Relaxed structures: Al2B3P4As

In Al2B3P4As, one P atom in 16 (next to 3 B) was replaced by Si, Ge or Sb. All runs used one cell of 40 atoms, in which the atoms and the lattice relaxed.

Si substituting for P (next to 3 B) in Al2B3P4As (R3m), 1 in 16, relaxed in r2SCAN:
{"group": "R3m", "cell": {"a": 6.958, "c": 44.227}, "sites": [["Al", "3a", 0, 0, 0.2054], ["Al", "3a", 0, 0, 0.796], ["Al", "9b", 0.0018, 0.5009, 0.206], ["Al", "9b", 0.1677, 0.3355, 0.1286], ["As", "3a", 0, 0, 0.6533], ["As", "9b", 0.0022, 0.5011, 0.6533], ["B", "3a", 0, 0, 0.0031], ["B", "3a", 0, 0, 0.3935], ["B", "3a", 0, 0, 0.6062], ["B", "9b", 0, 0.5, 0.0022], ["B", "9b", 0.0006, 0.5003, 0.3941], ["B", "9b", 0.0025, 0.5012, 0.6062], ["P", "3a", 0, 0, 0.0469], ["P", "3a", 0, 0, 0.4379], ["P", "3a", 0, 0, 0.8489], ["P", "9b", 0.0009, 0.5005, 0.4387], ["P", "9b", 0.1668, 0.3336, 0.3797], ["P", "9b", 0.1672, 0.3345, 0.1811], ["P", "9b", 0.1685, 0.337, 0.5931], ["Si", "3a", 0, 0, 0.2599]]}

Si substituting for P (next to 3 B) in Al2B3P4As (R3m), 1 in 16, relaxed in PBEsol:
{"group": "R3m", "cell": {"a": 6.908, "c": 44.254}, "sites": [["Al", "3a", 0, 0, 0.2039], ["Al", "3a", 0, 0, 0.7939], ["Al", "9b", 0.0024, 0.5012, 0.2048], ["Al", "9b", 0.1679, 0.3359, 0.1268], ["As", "3a", 0, 0, 0.3467], ["As", "9b", 0.1678, 0.3356, 0.6799], ["B", "3a", 0, 0, 0.3936], ["B", "3a", 0, 0, 0.607], ["B", "3a", 0, 0, 0.997], ["B", "9b", 0.1667, 0.3334, 0.3312], ["B", "9b", 0.167, 0.334, 0.9397], ["B", "9b", 0.1685, 0.337, 0.7269], ["P", "3a", 0, 0, 0.151], ["P", "3a", 0, 0, 0.5628], ["P", "3a", 0, 0, 0.9533], ["P", "9b", 0.0004, 0.5002, 0.9539], ["P", "9b", 0.0006, 0.5003, 0.1523], ["P", "9b", 0.0038, 0.5019, 0.7397], ["P", "9b", 0.1673, 0.3346, 0.8952], ["Si", "3a", 0, 0, 0.7394]]}

Ge substituting for P (next to 3 B) in Al2B3P4As (R3m), 1 in 16, relaxed in r2SCAN:
{"group": "R3m", "cell": {"a": 6.97, "c": 44.232}, "sites": [["Al", "3a", 0, 0, 0.2045], ["Al", "3a", 0, 0, 0.796], ["Al", "9b", 0.0014, 0.5007, 0.2059], ["Al", "9b", 0.168, 0.3359, 0.1285], ["As", "3a", 0, 0, 0.6533], ["As", "9b", 0.0027, 0.5014, 0.6534], ["B", "3a", 0, 0, 0.0033], ["B", "3a", 0, 0, 0.3935], ["B", "3a", 0, 0, 0.6063], ["B", "9b", 0.0006, 0.5003, 0.3942], ["B", "9b", 0.0074, 0.5037, 0.6065], ["B", "9b", 0.1667, 0.3334, 0.3355], ["Ge", "3a", 0, 0, 0.2593], ["P", "3a", 0, 0, 0.047], ["P", "3a", 0, 0, 0.4379], ["P", "3a", 0, 0, 0.849], ["P", "9b", 0.0011, 0.5006, 0.4388], ["P", "9b", 0.1668, 0.3336, 0.3797], ["P", "9b", 0.168, 0.336, 0.181], ["P", "9b", 0.169, 0.3379, 0.5931]]}

Ge substituting for P (next to 3 B) in Al2B3P4As (R3m), 1 in 16, relaxed in PBEsol:
{"group": "R3m", "cell": {"a": 6.918, "c": 44.273}, "sites": [["Al", "3a", 0, 0, 0.2039], ["Al", "3a", 0, 0, 0.7947], ["Al", "9b", 0.003, 0.5015, 0.205], ["Al", "9b", 0.1677, 0.3354, 0.1267], ["As", "3a", 0, 0, 0.3466], ["As", "9b", 0.1681, 0.3362, 0.6798], ["B", "3a", 0, 0, 0.3935], ["B", "3a", 0, 0, 0.6071], ["B", "3a", 0, 0, 0.9967], ["B", "9b", 0, 0.5, 0.9979], ["B", "9b", 0.167, 0.3341, 0.9396], ["B", "9b", 0.1708, 0.3416, 0.7267], ["Ge", "3a", 0, 0, 0.74], ["P", "3a", 0, 0, 0.151], ["P", "3a", 0, 0, 0.5629], ["P", "3a", 0, 0, 0.9531], ["P", "9b", 0.0004, 0.5002, 0.9539], ["P", "9b", 0.0024, 0.5012, 0.1525], ["P", "9b", 0.0047, 0.5023, 0.7396], ["P", "9b", 0.1674, 0.3347, 0.8952]]}

Sb substituting for P (next to 3 B) in Al2B3P4As (R3m), 1 in 16, relaxed in r2SCAN:
{"group": "R3m", "cell": {"a": 7.046, "c": 44.145}, "sites": [["Al", "3a", 0, 0, 0.2044], ["Al", "3a", 0, 0, 0.8013], ["Al", "9b", 0.0017, 0.5009, 0.7949], ["Al", "9b", 0.0038, 0.5019, 0.2055], ["As", "3a", 0, 0, 0.3462], ["As", "9b", 0.1687, 0.3374, 0.6791], ["B", "3a", 0, 0, 0.3932], ["B", "3a", 0, 0, 0.6063], ["B", "3a", 0, 0, 0.9961], ["B", "9b", 0.0008, 0.5004, 0.9976], ["B", "9b", 0.1668, 0.3337, 0.9387], ["B", "9b", 0.1775, 0.355, 0.7261], ["P", "3a", 0, 0, 0.1511], ["P", "3a", 0, 0, 0.5619], ["P", "3a", 0, 0, 0.9522], ["P", "9b", 0.0003, 0.5002, 0.9532], ["P", "9b", 0.006, 0.503, 0.7404], ["P", "9b", 0.0104, 0.5052, 0.1525], ["P", "9b", 0.1672, 0.3344, 0.8938], ["Sb", "3a", 0, 0, 0.7425]]}

Sb substituting for P (next to 3 B) in Al2B3P4As (R3m), 1 in 16, relaxed in PBEsol:
{"group": "R3m", "cell": {"a": 7.003, "c": 44.11}, "sites": [["Al", "3a", 0, 0, 0.1987], ["Al", "3a", 0, 0, 0.7957], ["Al", "9b", 0.1676, 0.3353, 0.5389], ["Al", "9b", 0.1688, 0.3376, 0.1278], ["As", "3a", 0, 0, 0.6538], ["As", "9b", 0.0038, 0.5019, 0.6544], ["B", "3a", 0, 0, 0.0039], ["B", "3a", 0, 0, 0.3932], ["B", "3a", 0, 0, 0.6069], ["B", "9b", 0.0005, 0.5002, 0.3943], ["B", "9b", 0.0218, 0.5109, 0.6075], ["B", "9b", 0.1671, 0.3341, 0.3358], ["P", "3a", 0, 0, 0.0478], ["P", "3a", 0, 0, 0.4374], ["P", "3a", 0, 0, 0.849], ["P", "9b", 0.0012, 0.5006, 0.4391], ["P", "9b", 0.1669, 0.3337, 0.3801], ["P", "9b", 0.1694, 0.3388, 0.5934], ["P", "9b", 0.1727, 0.3454, 0.1807], ["Sb", "3a", 0, 0, 0.2576]]}
